Relaxed structures: In3AlP4

In In3AlP4, every P atom was replaced by As or Sb. Each began in the structure of In3AlP4, and the atoms and the lattice relaxed within its symmetry.

In3AlP4 (P3m1), relaxed in r2SCAN (our DFT code):
{"group": "P3m1", "cell": {"a": 4.089, "c": 13.47}, "sites": [["Al", "1a", 0, 0, 0.2501], ["In", "1a", 0, 0, 0.7505], ["In", "1c", "2/3", "1/3", 0.0076], ["In", "1c", "2/3", "1/3", 0.4939], ["P", "1a", 0, 0, 0.4262], ["P", "1a", 0, 0, 0.94], ["P", "1c", "2/3", "1/3", 0.1984], ["P", "1c", "2/3", "1/3", 0.6833]]}

In3AlP4 (P3m1), relaxed in LDA (VASP):
{"group": "P3m1", "cell": {"a": 4.045, "c": 13.312}, "sites": [["Al", "1a", 0, 0, 0.2495], ["In", "1a", 0, 0, 0.7506], ["In", "1c", "2/3", "1/3", 0.0074], ["In", "1c", "2/3", "1/3", 0.4942], ["P", "1a", 0, 0, 0.4267], ["P", "1a", 0, 0, 0.94], ["P", "1c", "2/3", "1/3", 0.198], ["P", "1c", "2/3", "1/3", 0.6836]]}

In3AlP4 (P3m1), relaxed in SCAN+rVV10 (VASP):
{"group": "P3m1", "cell": {"a": 4.07, "c": 13.414}, "sites": [["Al", "1a", 0, 0, 0.2499], ["In", "1a", 0, 0, 0.7503], ["In", "1c", "2/3", "1/3", 0.0074], ["In", "1c", "2/3", "1/3", 0.494], ["P", "1a", 0, 0, 0.4265], ["P", "1a", 0, 0, 0.9398], ["P", "1c", "2/3", "1/3", 0.1985], ["P", "1c", "2/3", "1/3", 0.6835]]}

In3AlP4 (P3m1), relaxed in HSE06 (our DFT code):
{"group": "P3m1", "cell": {"a": 4.088, "c": 13.447}, "sites": [["Al", "1a", 0, 0, 0.25], ["In", "1a", 0, 0, 0.7504], ["In", "1c", "2/3", "1/3", 0.0075], ["In", "1c", "2/3", "1/3", 0.4937], ["P", "1a", 0, 0, 0.4265], ["P", "1a", 0, 0, 0.9402], ["P", "1c", "2/3", "1/3", 0.1983], ["P", "1c", "2/3", "1/3", 0.6834]]}

In3AlP4 (P3m1), relaxed in HISS+SOC (our DFT code):
{"group": "P3m1", "cell": {"a": 4.064, "c": 13.372}, "sites": [["Al", "1a", 0, 0, 0.2501], ["In", "1a", 0, 0, 0.7504], ["In", "1c", "2/3", "1/3", 0.0071], ["In", "1c", "2/3", "1/3", 0.494], ["P", "1a", 0, 0, 0.427], ["P", "1a", 0, 0, 0.94], ["P", "1c", "2/3", "1/3", 0.1978], ["P", "1c", "2/3", "1/3", 0.6836]]}

In3AlAs4 (P3m1), relaxed in r2SCAN (our DFT code):
{"group": "P3m1", "cell": {"a": 4.231, "c": 13.943}, "sites": [["Al", "1a", 0, 0, 0.25], ["As", "1a", 0, 0, 0.4266], ["As", "1a", 0, 0, 0.9399], ["As", "1c", "2/3", "1/3", 0.1979], ["As", "1c", "2/3", "1/3", 0.6835], ["In", "1a", 0, 0, 0.7505], ["In", "1c", "2/3", "1/3", 0.0074], ["In", "1c", "2/3", "1/3", 0.4942]]}

In3AlAs4 (P3m1), relaxed in LDA (VASP):
{"group": "P3m1", "cell": {"a": 4.187, "c": 13.785}, "sites": [["Al", "1a", 0, 0, 0.2494], ["As", "1a", 0, 0, 0.4271], ["As", "1a", 0, 0, 0.9399], ["As", "1c", "2/3", "1/3", 0.1976], ["As", "1c", "2/3", "1/3", 0.6838], ["In", "1a", 0, 0, 0.7506], ["In", "1c", "2/3", "1/3", 0.0072], ["In", "1c", "2/3", "1/3", 0.4945]]}

In3AlAs4 (P3m1), relaxed in SCAN+rVV10 (VASP):
{"group": "P3m1", "cell": {"a": 4.206, "c": 13.906}, "sites": [["Al", "1a", 0, 0, 0.2496], ["As", "1a", 0, 0, 0.4264], ["As", "1a", 0, 0, 0.9399], ["As", "1c", "2/3", "1/3", 0.1978], ["As", "1c", "2/3", "1/3", 0.6833], ["In", "1a", 0, 0, 0.7508], ["In", "1c", "2/3", "1/3", 0.0079], ["In", "1c", "2/3", "1/3", 0.4943]]}

In3AlAs4 (P3m1), relaxed in HISS+SOC (our DFT code):
{"group": "P3m1", "cell": {"a": 4.205, "c": 13.846}, "sites": [["Al", "1a", 0, 0, 0.25], ["As", "1a", 0, 0, 0.4274], ["As", "1a", 0, 0, 0.9399], ["As", "1c", "2/3", "1/3", 0.1973], ["As", "1c", "2/3", "1/3", 0.6838], ["In", "1a", 0, 0, 0.7504], ["In", "1c", "2/3", "1/3", 0.0069], ["In", "1c", "2/3", "1/3", 0.4944]]}

In3AlSb4 (P3m1), relaxed in r2SCAN (our DFT code):
{"group": "P3m1", "cell": {"a": 4.553, "c": 15.014}, "sites": [["Al", "1a", 0, 0, 0.2497], ["In", "1a", 0, 0, 0.7506], ["In", "1c", "2/3", "1/3", 0.0061], ["In", "1c", "2/3", "1/3", 0.4955], ["Sb", "1a", 0, 0, 0.4285], ["Sb", "1a", 0, 0, 0.9395], ["Sb", "1c", "2/3", "1/3", 0.1959], ["Sb", "1c", "2/3", "1/3", 0.6843]]}

In3AlSb4 (P3m1), relaxed in LDA (VASP):
{"group": "P3m1", "cell": {"a": 4.496, "c": 14.805}, "sites": [["Al", "1a", 0, 0, 0.2493], ["In", "1a", 0, 0, 0.7506], ["In", "1c", "2/3", "1/3", 0.0057], ["In", "1c", "2/3", "1/3", 0.4959], ["Sb", "1a", 0, 0, 0.4292], ["Sb", "1a", 0, 0, 0.9394], ["Sb", "1c", "2/3", "1/3", 0.1953], ["Sb", "1c", "2/3", "1/3", 0.6846]]}

In3AlSb4 (P3m1), relaxed in SCAN+rVV10 (VASP):
{"group": "P3m1", "cell": {"a": 4.523, "c": 14.91}, "sites": [["Al", "1a", 0, 0, 0.2499], ["In", "1a", 0, 0, 0.7497], ["In", "1c", "2/3", "1/3", 0.0053], ["In", "1c", "2/3", "1/3", 0.497], ["Sb", "1a", 0, 0, 0.4297], ["Sb", "1a", 0, 0, 0.9386], ["Sb", "1c", "2/3", "1/3", 0.1952], ["Sb", "1c", "2/3", "1/3", 0.6847]]}

In3AlSb4 (P3m1), relaxed in HISS+SOC (our DFT code):
{"group": "P3m1", "cell": {"a": 4.52, "c": 14.901}, "sites": [["Al", "1a", 0, 0, 0.2497], ["In", "1a", 0, 0, 0.7505], ["In", "1c", "2/3", "1/3", 0.0057], ["In", "1c", "2/3", "1/3", 0.4957], ["Sb", "1a", 0, 0, 0.4291], ["Sb", "1a", 0, 0, 0.9394], ["Sb", "1c", "2/3", "1/3", 0.1953], ["Sb", "1c", "2/3", "1/3", 0.6845]]}

In3AlAs4 (P3m1), held on the lattice of In3AlP4, relaxed in r2SCAN (our DFT code):
{"group": "P3m1", "cell": {"a": 4.089, "c": 13.471}, "sites": [["Al", "1a", 0, 0, 0.2484], ["As", "1a", 0, 0, 0.4255], ["As", "1a", 0, 0, 0.94], ["As", "1c", "2/3", "1/3", 0.1989], ["As", "1c", "2/3", "1/3", 0.6832], ["In", "1a", 0, 0, 0.7511], ["In", "1c", "2/3", "1/3", 0.0085], ["In", "1c", "2/3", "1/3", 0.4943]]}

In3AlAs4 (P3m1), held on the lattice of In3AlP4, relaxed in PBEsol (our DFT code):
{"group": "P3m1", "cell": {"a": 4.074, "c": 13.402}, "sites": [["Al", "1a", 0, 0, 0.2478], ["As", "1a", 0, 0, 0.4255], ["As", "1a", 0, 0, 0.9402], ["As", "1c", "2/3", "1/3", 0.1991], ["As", "1c", "2/3", "1/3", 0.6833], ["In", "1a", 0, 0, 0.7511], ["In", "1c", "2/3", "1/3", 0.0087], ["In", "1c", "2/3", "1/3", 0.4943]]}

In3AlAs4 (P3m1), held on the lattice of In3AlP4, relaxed in LDA (VASP):
{"group": "P3m1", "cell": {"a": 4.045, "c": 13.313}, "sites": [["Al", "1a", 0, 0, 0.2478], ["As", "1a", 0, 0, 0.4258], ["As", "1a", 0, 0, 0.9401], ["As", "1c", "2/3", "1/3", 0.1988], ["As", "1c", "2/3", "1/3", 0.6834], ["In", "1a", 0, 0, 0.7511], ["In", "1c", "2/3", "1/3", 0.0085], ["In", "1c", "2/3", "1/3", 0.4945]]}

In3AlAs4 (P3m1), held on the lattice of In3AlP4, relaxed in SCAN+rVV10 (VASP):
{"group": "P3m1", "cell": {"a": 4.07, "c": 13.418}, "sites": [["Al", "1a", 0, 0, 0.2485], ["As", "1a", 0, 0, 0.4257], ["As", "1a", 0, 0, 0.9399], ["As", "1c", "2/3", "1/3", 0.1988], ["As", "1c", "2/3", "1/3", 0.6832], ["In", "1a", 0, 0, 0.7511], ["In", "1c", "2/3", "1/3", 0.0085], ["In", "1c", "2/3", "1/3", 0.4944]]}

In3AlAs4 (P3m1), held on the lattice of In3AlP4, relaxed in HSE06 (our DFT code):
{"group": "P3m1", "cell": {"a": 4.088, "c": 13.447}, "sites": [["Al", "1a", 0, 0, 0.2483], ["As", "1a", 0, 0, 0.4258], ["As", "1a", 0, 0, 0.9402], ["As", "1c", "2/3", "1/3", 0.1989], ["As", "1c", "2/3", "1/3", 0.6833], ["In", "1a", 0, 0, 0.751], ["In", "1c", "2/3", "1/3", 0.0084], ["In", "1c", "2/3", "1/3", 0.4942]]}

In3AlAs4 (P3m1), held on the lattice of In3AlP4, relaxed in HISS+SOC (our DFT code):
{"group": "P3m1", "cell": {"a": 4.064, "c": 13.372}, "sites": [["Al", "1a", 0, 0, 0.2485], ["As", "1a", 0, 0, 0.4262], ["As", "1a", 0, 0, 0.94], ["As", "1c", "2/3", "1/3", 0.1984], ["As", "1c", "2/3", "1/3", 0.6835], ["In", "1a", 0, 0, 0.7509], ["In", "1c", "2/3", "1/3", 0.0081], ["In", "1c", "2/3", "1/3", 0.4945]]}
